Relaxed structures: Sr3FeN3

In Sr3FeN3, one Sr atom in 12 was replaced by Y, Ba or Bi. All runs used one cell of 28 atoms, in which the atoms and the lattice relaxed.

Sr3FeN3 (P63/m), spin-polarized, relaxed in r2SCAN:
{"group": "P6_3/m", "cell": {"a": 7.61, "c": 5.286}, "sites": [["Fe", "2c", "1/3", "2/3", 0.25], ["N", "6h", 0.1171, 0.689, 0.25], ["Sr", "6h", 0.085, 0.7247, 0.75]]}

Sr3FeN3 (P63/m), spin-polarized, relaxed in PBEsol:
{"group": "P6_3/m", "cell": {"a": 7.511, "c": 5.246}, "sites": [["Fe", "2c", "1/3", "2/3", 0.25], ["N", "6h", 0.1151, 0.6878, 0.25], ["Sr", "6h", 0.0875, 0.7266, 0.75]]}

Y substituting for Sr in Sr3FeN3 (P63/m), 1 in 12, spin-polarized, relaxed in r2SCAN:
28
Lattice="7.4773 -0.024 0 -3.7591 6.6422 0 0 0 10.5126" pbc="T T T"
N 4.697 0.777 1.311
N 2.003 2.056 1.305
Sr -0.709 2.421 1.336
Sr -1.396 6.095 1.324
Fe 3.726 2.217 1.357
Sr 2.089 4.813 1.365
N 4.465 3.807 1.486
Sr 5.073 0.511 3.942
Sr 1.632 1.864 3.942
N -0.869 2.782 3.942
Y 4.635 4.142 3.942
Fe 0.037 4.418 3.942
N 1.903 4.577 3.942
N -1.24 5.806 3.942
N 4.465 3.807 6.398
Fe 3.726 2.217 6.528
Sr -0.709 2.421 6.549
Sr 2.089 4.813 6.519
N 4.697 0.777 6.574
N 2.003 2.056 6.58
Sr -1.396 6.095 6.56
Sr 5.125 0.529 9.199
Sr 1.644 1.808 9.199
N -0.761 2.85 9.199
Sr 4.418 4.194 9.199
Fe -0.009 4.413 9.199
N 1.713 4.552 9.199
N -0.998 5.835 9.199

Y substituting for Sr in Sr3FeN3 (P63/m), 1 in 12, spin-polarized, relaxed in PBEsol:
28
Lattice="7.4024 -0.0218 0 -3.7197 6.5442 0 0 0 10.4077" pbc="T T T"
N 4.654 0.758 1.307
N 1.983 2.037 1.301
Sr -0.685 2.393 1.309
Sr 2.053 4.757 1.339
Sr -1.382 5.987 1.298
Fe 3.693 2.19 1.378
N 4.424 3.778 1.487
Sr 5.057 0.531 3.903
Sr 1.638 1.773 3.903
N -0.856 2.793 3.903
Y 4.55 4.085 3.903
Fe 0.018 4.333 3.903
N 1.783 4.46 3.903
N -1.138 5.687 3.903
N 4.424 3.778 6.318
Fe 3.693 2.19 6.428
N 4.654 0.758 6.498
N 1.983 2.037 6.505
Sr -0.685 2.393 6.497
Sr 2.053 4.757 6.467
Sr -1.382 5.987 6.508
Sr 5.073 0.542 9.107
Sr 1.649 1.78 9.107
N -0.765 2.797 9.107
Sr 4.363 4.129 9.107
Fe -0.011 4.351 9.107
N 1.704 4.478 9.107
N -0.989 5.772 9.107

Ba substituting for Sr in Sr3FeN3 (P63/m), 1 in 12, spin-polarized, relaxed in r2SCAN:
28
Lattice="7.7164 0.0171 0 -3.843 6.5759 0 0 0 10.6127" pbc="T T T"
N 4.628 3.744 1.238
N 4.867 0.764 1.319
N 2.14 2.056 1.327
Fe 3.873 2.187 1.283
Sr -0.745 2.347 1.318
Sr 2.143 4.762 1.297
Sr -1.368 6.025 1.32
Sr 5.235 0.582 3.98
Sr 1.71 1.835 3.98
N -0.714 2.822 3.98
Ba 4.523 4.256 3.98
Fe -0.003 4.406 3.98
N 1.715 4.561 3.98
N -0.967 5.85 3.98
N 4.867 0.764 6.64
N 2.14 2.056 6.633
Sr -0.745 2.347 6.641
Sr -1.368 6.025 6.64
Fe 3.873 2.187 6.676
N 4.628 3.744 6.722
Sr 2.143 4.762 6.662
Sr 5.25 0.575 9.286
Sr 1.728 1.826 9.286
N -0.721 2.818 9.286
Sr 4.628 4.251 9.286
Fe 0.009 4.391 9.286
N 1.741 4.543 9.286
N -0.982 5.816 9.286

Ba substituting for Sr in Sr3FeN3 (P63/m), 1 in 12, spin-polarized, relaxed in PBEsol:
28
Lattice="7.6059 0.0137 0 -3.7907 6.4911 0 0 0 10.531" pbc="T T T"
N 4.578 3.698 1.234
N 4.795 0.739 1.309
N 2.095 2.036 1.318
Fe 3.817 2.156 1.276
Sr -0.713 2.322 1.308
Sr 2.1 4.714 1.289
Sr -1.359 5.925 1.31
Sr 5.168 0.592 3.949
Sr 1.695 1.795 3.949
N -0.719 2.781 3.949
Ba 4.439 4.187 3.949
Fe -0.007 4.35 3.949
N 1.696 4.499 3.949
N -0.962 5.784 3.949
N 4.795 0.739 6.589
N 2.095 2.036 6.581
Fe 3.817 2.156 6.622
Sr -0.713 2.322 6.591
Sr 2.1 4.714 6.609
Sr -1.359 5.925 6.589
N 4.578 3.698 6.665
Sr 5.183 0.583 9.215
Sr 1.715 1.788 9.215
N -0.725 2.778 9.215
Sr 4.537 4.187 9.215
Fe 0.009 4.334 9.215
N 1.729 4.476 9.215
N -0.97 5.752 9.215

Bi substituting for Sr in Sr3FeN3 (P63/m), 1 in 12, spin-polarized, relaxed in r2SCAN:
28
Lattice="7.6084 -0.0259 0 -3.8267 6.5093 0 0 0 10.7679" pbc="T T T"
N 4.605 3.509 1.092
Fe 3.831 2.021 1.216
N 4.828 0.623 1.329
N 2.106 1.949 1.342
Sr -0.683 2.219 1.384
Sr 2.19 4.656 1.418
Sr -1.44 5.818 1.392
Sr 5.04 0.764 4.038
Sr 1.799 2.008 4.038
N -0.645 2.749 4.038
Fe -0.212 4.391 4.038
N 1.452 4.644 4.038
Bi 4.134 5.402 4.038
N -1.163 5.899 4.038
N 4.828 0.623 6.747
N 2.106 1.949 6.734
Sr -0.683 2.219 6.692
Sr 2.19 4.656 6.658
Sr -1.44 5.818 6.684
Fe 3.831 2.021 6.86
N 4.605 3.509 6.983
Sr 5.195 0.491 9.422
Sr 1.773 1.725 9.422
N -0.641 2.666 9.422
Sr 4.541 4.1 9.422
Fe 0.034 4.251 9.422
N 1.752 4.442 9.422
N -0.988 5.647 9.422

Bi substituting for Sr in Sr3FeN3 (P63/m), 1 in 12, spin-polarized, relaxed in PBEsol:
28
Lattice="7.5087 -0.0329 0 -3.7829 6.4207 0 0 0 10.6848" pbc="T T T"
N 4.532 3.495 1.125
Fe 3.772 2.004 1.208
N 4.769 0.614 1.317
N 2.056 1.921 1.325
Sr -0.662 2.193 1.369
Sr 2.128 4.604 1.384
Sr -1.424 5.727 1.381
Sr 4.991 0.761 4.007
Sr 1.796 1.953 4.007
N -0.614 2.69 4.007
Fe -0.178 4.33 4.007
N 1.485 4.588 4.007
Bi 4.073 5.208 4.007
N -1.128 5.825 4.007
Sr -0.662 2.193 6.644
Sr 2.128 4.604 6.63
Sr -1.424 5.727 6.632
N 4.769 0.614 6.697
N 2.056 1.921 6.689
Fe 3.772 2.004 6.806
N 4.532 3.495 6.889
Sr 5.122 0.495 9.349
Sr 1.74 1.676 9.349
N -0.668 2.62 9.349
Sr 4.457 4.021 9.349
Fe 0.016 4.191 9.349
N 1.725 4.372 9.349
N -0.996 5.581 9.349
